Sc6HfGeN (F-43m)

Sc6HfGeN was derived from Sc6Sn2N (Fm-3m) by replacing 50% of the Sn by Ge in an ordered pattern, then replacing Sn by Hf.

PBEsol: plane-wave DFT (Quantum ESPRESSO), gave the structure
HSE06: hybrid DFT (VASP), at the PBEsol geometry
PET-OMat-S: machine-learned potential, relaxed for itself
MS-B86bl: meta-GGA DFT (VASP), relaxed for itself

Computing times, on virtual CPUs of a shared AMD EPYC server
Method | k-points | One run
PBEsol (Quantum ESPRESSO) | 6×6×6 | 2.1 min on 6 CPUs
r2SCAN (GPAW) | 6×6×6 | not given
MS-B86bl (VASP) | 6×6×6 | not given
HSE06 (VASP) | 6×6×6 | not given
PET-OMat-S | n/a | under 1 s on 1 CPU
One run is the wall time to compute the 9-atom cell from scratch, at fixed geometry with those k-points, plus any analysis of its bands, orbitals and charges, which differs between methods. HSE06 (VASP) takes its exact exchange from every second k-point along each axis.

HSE06 tends to make a metal's bands too wide and its moments too large, so a GGA is often nearer to measurement. MS-B86bl is a meta-GGA “made simple”, meant for molecules on metals. The density of states is a broadened average over interpolated bands, and can be 20% or more from the value at the Fermi level itself.

The crystal is cubic (F-43m). Its primitive cell in extended XYZ format, in Å:
9
Lattice="0 4.4379 4.4379 4.4379 0 4.4379 4.4379 4.4379 0" pbc="T T T"
N 0 0 0
Sc 2.165 4.438 4.438
Sc 6.711 4.438 4.438
Sc 4.438 2.165 4.438
Sc 4.438 6.711 4.438
Sc 4.438 4.438 2.165
Sc 4.438 4.438 6.711
Ge 2.219 2.219 2.219
Hf 6.657 6.657 6.657

Formation energy (eV/atom): PBEsol gives −0.579, PET-OMat-S gives −0.475, MS-B86bl gives −0.480
Volume per atom (Å³): PBEsol gives 19.42, PET-OMat-S gives 20.10, MS-B86bl gives 20.51
Bulk modulus (GPa): PET-OMat-S gives 65
Density of states at E_F (states/eV per atom): PBEsol gives 1.02, HSE06 gives 0.74, MS-B86bl gives 1.10

It has no band gap in PBEsol, and the states at the Fermi level are mainly Sc d. It has none in HSE06 either.

At 0 K, PET-OMat-S finds no imaginary vibration in a supercell of 72 atoms.